Computed properties of Y2SiAlC (P4/mmm)

This crystal was modelled from Y2GaAlC (P4/mmm) by replacing Ga by Si.

r2SCAN: meta-GGA DFT (our DFT code), gave the structure
HSE06: hybrid DFT (our DFT code), relaxed for itself
PBEsol: plane-wave DFT (our DFT code), relaxed for itself
PET-OMat-S: machine-learned potential, relaxed for itself

Computing times, on virtual CPUs of a shared AMD EPYC server
Method | k-points | One run
r2SCAN (our DFT code) | 8×8×10 | 29 s on 1 CPU
r2SCAN (VASP) | 8×8×10 | not given
PBEsol (our DFT code) | 8×8×10 | 17 s on 1 CPU
TPSS (VASP) | 8×8×10 | not given
HSE06 (our DFT code) | 7×7×8 | 47 s on 2 CPUs
PET-OMat-S | n/a | under 1 s on 1 CPU
One run is the wall time to compute the 5-atom cell from scratch, at fixed geometry with those k-points, plus any analysis of its bands, orbitals and charges, which differs between methods.

A machine-learned potential finds that this structure, once disturbed, distorts and gains at least 25 meV per atom. The formation energy's elemental references include diamond-cubic C. HSE06 tends to make a metal's bands too wide and its moments too large, so a GGA is often nearer to measurement. The density of states is a broadened average over interpolated bands, and can be 20% or more from the value at the Fermi level itself.

{"space_group": "P4/mmm (No. 123)", "abc_angstrom": [4.911, 4.911, 3.927], "angles": [90, 90, 90], "sites": [["C", "1d", 0.5, 0.5, 0.5], ["Al", "1c", 0.5, 0.5, 0], ["Si", "1a", 0, 0, 0], ["Y", "2e", 0, 0.5, 0.5]]}

Property | r2SCAN | HSE06 | PBEsol | PET-OMat-S
Formation energy (eV/atom) | −0.524 | −0.490 | −0.464 | −0.445
Volume per atom (Å³) | 18.94 | 18.79 | 18.42 | 18.92
Bulk modulus (GPa) | n/a | 101 | 103 | 93
Density of states at E_F (states/eV per atom) | 0.43 | 0.39 | 0.47 | n/a
Shear modulus (GPa) | n/a | n/a | 60 | 53
Debye temperature from elasticity (K) | n/a | n/a | 461 | 437
Highest phonon at Γ (cm⁻¹) | n/a | 801 | 808 | 787

It has no band gap in r2SCAN. It has none in HSE06 either.

At 0 K, PBEsol finds no imaginary vibration at the zone centre, though PET-OMat-S finds it unstable, with imaginary vibration in a supercell of 80 atoms (down to 101i cm⁻¹).